Relaxed structures: FeCoB

In FeCoB, every Co atom was replaced by Mn, Ni or Pt. Each began in the structure of FeCoB, and the atoms and the lattice relaxed within its symmetry.

FeCoB (Fmmm), spin-polarized, relaxed in r2SCAN (GPAW):
{"group": "Fmmm", "cell": {"a": 4.174, "b": 7.096, "c": 7.198}, "sites": [["B", "8f", 0.25, 0.25, 0.25], ["Co", "8i", 0, 0, 0.3334], ["Fe", "8h", 0, 0.1644, 0]]}

FeMnB (Fmmm), spin-polarized, relaxed in PBE (Quantum ESPRESSO) (doubtful):
{"group": "Fmmm", "cell": {"a": 4.205, "b": 7.14, "c": 7.181}, "sites": [["B", "8f", 0.25, 0.25, 0.25], ["Fe", "8i", 0, 0, 0.1671], ["Mn", "8h", 0, 0.1635, 0.5]]}

FePtB (Fmmm), spin-polarized, unstable to distortion according to a learned potential, relaxed in r2SCAN (GPAW):
{"group": "Fmmm", "cell": {"a": 4.479, "b": 7.292, "c": 8.128}, "sites": [["B", "8f", 0.25, 0.25, 0.25], ["Fe", "8h", 0, 0.1698, 0], ["Pt", "8i", 0, 0, 0.3381]]}

FePtB (Fmmm), held on the lattice of FeCoB, spin-polarized, relaxed in PBE (Quantum ESPRESSO):
{"group": "Fmmm", "cell": {"a": 4.191, "b": 7.057, "c": 7.184}, "sites": [["B", "8f", 0.25, 0.25, 0.25], ["Fe", "8h", 0, 0.1683, 0], ["Pt", "8i", 0, 0, 0.3346]]}
